Relaxed structures: Pd5In3

In Pd5In3, every In atom was replaced by Mg, Ga or Pb. Each began in the structure of Pd5In3, and the atoms and the lattice relaxed within its symmetry.

Pd5Mg3 (Pbam), relaxed in PBE (VASP):
{"group": "Pbam", "cell": {"a": 5.517, "b": 10.767, "c": 4.264}, "sites": [["Mg", "2a", 0, 0, 0], ["Mg", "4h", 0.1683, 0.362, 0.5], ["Pd", "2c", 0, 0.5, 0], ["Pd", "4g", 0.0981, 0.7554, 0], ["Pd", "4h", 0.181, 0.1114, 0.5]]}

Pd5Ga3 (Pbam), relaxed in PBE (VASP):
{"group": "Pbam", "cell": {"a": 5.542, "b": 10.743, "c": 4.043}, "sites": [["Ga", "2a", 0, 0, 0], ["Ga", "4h", 0.1538, 0.3536, 0.5], ["Pd", "2c", 0, 0.5, 0], ["Pd", "4g", 0.0909, 0.7677, 0], ["Pd", "4h", 0.191, 0.1046, 0.5]]}

Pd5Mg3 (Pbam), held on the lattice of Pd5In3, relaxed in PBE (VASP):
{"group": "Pbam", "cell": {"a": 5.749, "b": 11.324, "c": 4.244}, "sites": [["Mg", "2a", 0, 0, 0], ["Mg", "4h", 0.1794, 0.3599, 0.5], ["Pd", "2c", 0, 0.5, 0], ["Pd", "4g", 0.0734, 0.7534, 0], ["Pd", "4h", 0.1952, 0.1124, 0.5]]}
